Relaxed structures: HfZrH4

Films of HfZrH4 with (010) faces were cut to different thicknesses. Each has the bulk's composition, and bare surfaces. Indices refer to the conventional cell of the ordered crystal (C2/m). On the tetragonal axes of the simpler crystal in which Zr and Hf aren't told apart, (010) is of the type {100}. The in-plane lattice was held at the bulk's, and all atoms relaxed.

HfZrH4 (C2/m), relaxed in PBEsol (SIESTA):
{"group": "C2/m", "cell": {"a": 5.525, "b": 3.492, "c": 5.548, "beta": 101.79}, "sites": [["H", "4i", 0.1226, 0, 0.3696], ["H", "4i", 0.1265, 0.5, 0.8791], ["Hf", "2a", 0, 0, 0], ["Zr", "2d", 0, 0.5, 0.5]]}

The (010) surface of HfZrH4 (C2/m), 3.5 Å film, relaxed in PBEsol (SIESTA):
12
Lattice="5.5463 0.0207 0 -1.1488 5.4055 0 0 0 14.7568" pbc="T T F"
H 4.72 0.737 6.316
H -0.323 4.689 6.316
H 3.082 2.06 6.353
H 1.315 3.366 6.353
Zr 2.773 0.01 6.771
Hf -0.574 2.703 6.838
Hf 0 0 7.919
Zr 2.199 2.713 7.985
H 1.89 0.664 8.404
H 0.252 1.986 8.441
H 4.146 3.44 8.441
H 2.508 4.763 8.404

The (010) surface of HfZrH4 (C2/m), 5.3 Å film, relaxed in PBEsol (SIESTA):
18
Lattice="5.5463 0.0207 0 -1.1488 5.4055 0 0 0 16.5135" pbc="T T F"
H 4.733 0.719 6.492
H 3.071 2.066 6.467
H 1.326 3.36 6.467
H -0.336 4.707 6.492
Zr 2.773 0.01 6.754
Hf -0.574 2.703 6.793
Hf 0 0 8.257
H 1.835 0.739 8.257
H 0.346 1.947 8.257
Zr 2.199 2.713 8.257
H 4.051 3.48 8.257
H 2.563 4.687 8.257
Hf -0.574 2.703 9.72
Zr 2.773 0.01 9.76
H 4.733 0.719 10.022
H 3.071 2.066 10.046
H 1.326 3.36 10.046
H -0.336 4.707 10.022

The (010) surface of HfZrH4 (C2/m), 7.0 Å film, relaxed in PBEsol (SIESTA):
24
Lattice="5.5463 0.0207 0 -1.1488 5.4055 0 0 0 18.2703" pbc="T T F"
H 3.086 2.057 6.421
H 1.311 3.369 6.421
H 4.719 0.733 6.457
H -0.322 4.693 6.457
Zr 2.773 0.01 6.713
Hf -0.574 2.703 6.798
Hf 0 0 8.158
Zr 2.199 2.713 8.168
H 1.916 0.668 8.323
H 2.482 4.758 8.323
H 0.255 2.011 8.368
H 4.142 3.415 8.368
H 4.717 0.713 9.903
H 3.056 2.055 9.947
H 1.341 3.371 9.947
H -0.319 4.714 9.903
Zr 2.773 0.01 10.103
Hf -0.574 2.703 10.113
Hf 0 0 11.472
Zr 2.199 2.713 11.557
H 1.886 0.667 11.849
H 0.253 1.991 11.813
H 4.145 3.435 11.813
H 2.512 4.76 11.849
